Relaxed structures: Ni2CuAl5

One point defect at a time was put into Ni2CuAl5: Al vacancy (site 2 of 5); Al-on-Ni antisite (6-fold site); Ni vacancy (12-fold site). The perfect cell has 32 atoms. Its lattice was held, and the atoms relaxed.

A neutral Al vacancy (site 2 of 5) in Ni2CuAl5 (R3m), 32-atom cell, relaxed in r2SCAN:
{"group": "R3m", "cell": {"a": 5.546, "c": 48.988}, "sites": [["Al", "3a", 0, 0, 0.372], ["Al", "3a", 0, 0, 0.6296], ["Al", "3a", 0, 0, 0.7527], ["Al", "3a", 0, 0, 0.8699], ["Al", "9b", 0.0002, 0.5001, 0.7528], ["Al", "9b", 0.1667, 0.3334, 0.583], ["Al", "9b", 0.1668, 0.3336, 0.7053], ["Al", "9b", 0.1668, 0.3337, 0.2031], ["Al", "9b", 0.167, 0.3341, 0.9624], ["Cu", "3a", 0, 0, 0.1267], ["Cu", "9b", 0.0009, 0.5004, 0.1265], ["Ni", "3a", 0, 0, 0.0003], ["Ni", "3a", 0, 0, 0.4995], ["Ni", "9b", 0.0038, 0.5019, 0.4995], ["Ni", "9b", 0.1668, 0.3336, 0.334]]}

A neutral Al vacancy (site 2 of 5) in Ni2CuAl5 (R3m), 32-atom cell, relaxed in PBEsol:
{"group": "R3m", "cell": {"a": 5.562, "c": 48.853}, "sites": [["Al", "3a", 0, 0, 0.1305], ["Al", "3a", 0, 0, 0.247], ["Al", "3a", 0, 0, 0.3702], ["Al", "3a", 0, 0, 0.6279], ["Al", "9b", 0.0004, 0.5002, 0.6281], ["Al", "9b", 0.0013, 0.5006, 0.3708], ["Al", "9b", 0.1667, 0.3334, 0.0837], ["Al", "9b", 0.1668, 0.3335, 0.5803], ["Al", "9b", 0.1668, 0.3336, 0.4638], ["Cu", "3a", 0, 0, 0.8732], ["Cu", "9b", 0.1672, 0.3345, 0.2067], ["Ni", "3a", 0, 0, 0.5006], ["Ni", "3a", 0, 0, 0.9997], ["Ni", "9b", 0.1668, 0.3335, 0.3326], ["Ni", "9b", 0.1682, 0.3364, 0.8341]]}

A neutral Al vacancy (site 2 of 5) in Ni2CuAl5 (R3m), 32-atom cell, relaxed in r2SCAN+rVV10:
{"group": "R3m", "cell": {"a": 5.531, "c": 48.934}, "sites": [["Al", "3a", 0, 0, 0.1301], ["Al", "3a", 0, 0, 0.2472], ["Al", "3a", 0, 0, 0.3704], ["Al", "3a", 0, 0, 0.6279], ["Al", "9b", 0, 0.5, 0.7504], ["Al", "9b", 0.0001, 0.5, 0.1303], ["Al", "9b", 0.0003, 0.5002, 0.628], ["Al", "9b", 0.0009, 0.5004, 0.3709], ["Al", "9b", 0.1668, 0.3335, 0.5805], ["Cu", "3a", 0, 0, 0.8733], ["Cu", "9b", 0.1671, 0.3342, 0.2068], ["Ni", "3a", 0, 0, 0.5006], ["Ni", "3a", 0, 0, 0.9997], ["Ni", "9b", 0.0001, 0.5001, 0.9993], ["Ni", "9b", 0.1684, 0.3368, 0.8339]]}

A neutral Al-on-Ni antisite (6-fold site) in Ni2CuAl5 (R3m), 32-atom cell, relaxed in r2SCAN:
{"group": "R3m", "cell": {"a": 5.546, "c": 48.988}, "sites": [["Al", "3a", 0, 0, 0.0014], ["Al", "3a", 0, 0, 0.2479], ["Al", "3a", 0, 0, 0.3725], ["Al", "3a", 0, 0, 0.6297], ["Al", "3a", 0, 0, 0.7547], ["Al", "3a", 0, 0, 0.8684], ["Al", "9b", 0.001, 0.5005, 0.2485], ["Al", "9b", 0.0092, 0.5046, 0.3751], ["Al", "9b", 0.1667, 0.3334, 0.2018], ["Al", "9b", 0.1674, 0.3349, 0.0872], ["Al", "9b", 0.1709, 0.3419, 0.9607], ["Cu", "3a", 0, 0, 0.1266], ["Cu", "9b", 0.0021, 0.5011, 0.1268], ["Ni", "3a", 0, 0, 0.499], ["Ni", "9b", 0.1668, 0.3337, 0.3343], ["Ni", "9b", 0.167, 0.334, 0.8322]]}

A neutral Al-on-Ni antisite (6-fold site) in Ni2CuAl5 (R3m), 32-atom cell, relaxed in PBEsol:
{"group": "R3m", "cell": {"a": 5.562, "c": 48.853}, "sites": [["Al", "3a", 0, 0, 0.132], ["Al", "3a", 0, 0, 0.2451], ["Al", "3a", 0, 0, 0.3699], ["Al", "3a", 0, 0, 0.6275], ["Al", "3a", 0, 0, 0.7522], ["Al", "3a", 0, 0, 0.9984], ["Al", "9b", 0.0001, 0.5001, 0.1319], ["Al", "9b", 0.0015, 0.5007, 0.2459], ["Al", "9b", 0.0091, 0.5046, 0.3724], ["Al", "9b", 0.1672, 0.3344, 0.0849], ["Al", "9b", 0.1716, 0.3433, 0.9581], ["Cu", "3a", 0, 0, 0.8734], ["Cu", "9b", 0.1679, 0.3358, 0.2065], ["Ni", "3a", 0, 0, 0.5013], ["Ni", "9b", 0.0003, 0.5001, 0.9988], ["Ni", "9b", 0.0008, 0.5004, 0.5014]]}

A neutral Al-on-Ni antisite (6-fold site) in Ni2CuAl5 (R3m), 32-atom cell, relaxed in r2SCAN+rVV10:
{"group": "R3m", "cell": {"a": 5.531, "c": 48.934}, "sites": [["Al", "3a", 0, 0, 0.1316], ["Al", "3a", 0, 0, 0.2453], ["Al", "3a", 0, 0, 0.3703], ["Al", "3a", 0, 0, 0.6274], ["Al", "3a", 0, 0, 0.7521], ["Al", "3a", 0, 0, 0.9986], ["Al", "9b", 0.0001, 0.5001, 0.1316], ["Al", "9b", 0.0015, 0.5008, 0.2461], ["Al", "9b", 0.0084, 0.5042, 0.3726], ["Al", "9b", 0.1672, 0.3343, 0.0849], ["Al", "9b", 0.1712, 0.3424, 0.9582], ["Cu", "3a", 0, 0, 0.8734], ["Cu", "9b", 0.1677, 0.3354, 0.2065], ["Ni", "3a", 0, 0, 0.5011], ["Ni", "9b", 0.0004, 0.5002, 0.999], ["Ni", "9b", 0.0007, 0.5003, 0.5012]]}

A neutral Ni vacancy (12-fold site) in Ni2CuAl5 (R3m), 32-atom cell, relaxed in r2SCAN:
{"group": "R3m", "cell": {"a": 5.546, "c": 48.988}, "sites": [["Al", "3a", 0, 0, 0.2489], ["Al", "3a", 0, 0, 0.3726], ["Al", "3a", 0, 0, 0.6299], ["Al", "3a", 0, 0, 0.7534], ["Al", "3a", 0, 0, 0.8684], ["Al", "9b", 0.0001, 0.5001, 0.3725], ["Al", "9b", 0.0003, 0.5001, 0.7534], ["Al", "9b", 0.0003, 0.5002, 0.6298], ["Al", "9b", 0.0006, 0.5003, 0.2492], ["Al", "9b", 0.1702, 0.3405, 0.2013], ["Cu", "3a", 0, 0, 0.1266], ["Cu", "9b", 0.0024, 0.5012, 0.1273], ["Ni", "3a", 0, 0, 0.001], ["Ni", "9b", 0.001, 0.5005, 0.001], ["Ni", "9b", 0.1691, 0.3381, 0.8324]]}

A neutral Ni vacancy (12-fold site) in Ni2CuAl5 (R3m), 32-atom cell, relaxed in PBEsol:
{"group": "R3m", "cell": {"a": 5.562, "c": 48.853}, "sites": [["Al", "3a", 0, 0, 0.1273], ["Al", "3a", 0, 0, 0.2513], ["Al", "3a", 0, 0, 0.6319], ["Al", "3a", 0, 0, 0.7459], ["Al", "3a", 0, 0, 0.8697], ["Al", "9b", 0.0086, 0.5043, 0.6328], ["Al", "9b", 0.1668, 0.3336, 0.4608], ["Al", "9b", 0.1668, 0.3336, 0.2033], ["Al", "9b", 0.1668, 0.3337, 0.0797], ["Al", "9b", 0.1672, 0.3344, 0.5842], ["Cu", "3a", 0, 0, 0.3734], ["Cu", "9b", 0.1703, 0.3406, 0.7058], ["Ni", "3a", 0, 0, 0.4988], ["Ni", "9b", 0.0023, 0.5011, 0.0013], ["Ni", "9b", 0.1673, 0.3347, 0.8322]]}

A neutral Ni vacancy (12-fold site) in Ni2CuAl5 (R3m), 32-atom cell, relaxed in r2SCAN+rVV10:
{"group": "R3m", "cell": {"a": 5.531, "c": 48.934}, "sites": [["Al", "3a", 0, 0, 0.1274], ["Al", "3a", 0, 0, 0.2511], ["Al", "3a", 0, 0, 0.6317], ["Al", "3a", 0, 0, 0.7464], ["Al", "3a", 0, 0, 0.8701], ["Al", "9b", 0.0072, 0.5036, 0.6322], ["Al", "9b", 0.1667, 0.3335, 0.4608], ["Al", "9b", 0.1668, 0.3336, 0.0799], ["Al", "9b", 0.1668, 0.3337, 0.2036], ["Al", "9b", 0.167, 0.334, 0.5842], ["Cu", "3a", 0, 0, 0.3734], ["Cu", "9b", 0.1687, 0.3373, 0.7059], ["Ni", "3a", 0, 0, 0.4989], ["Ni", "9b", 0.0042, 0.5021, 0.0011], ["Ni", "9b", 0.1672, 0.3343, 0.8323]]}
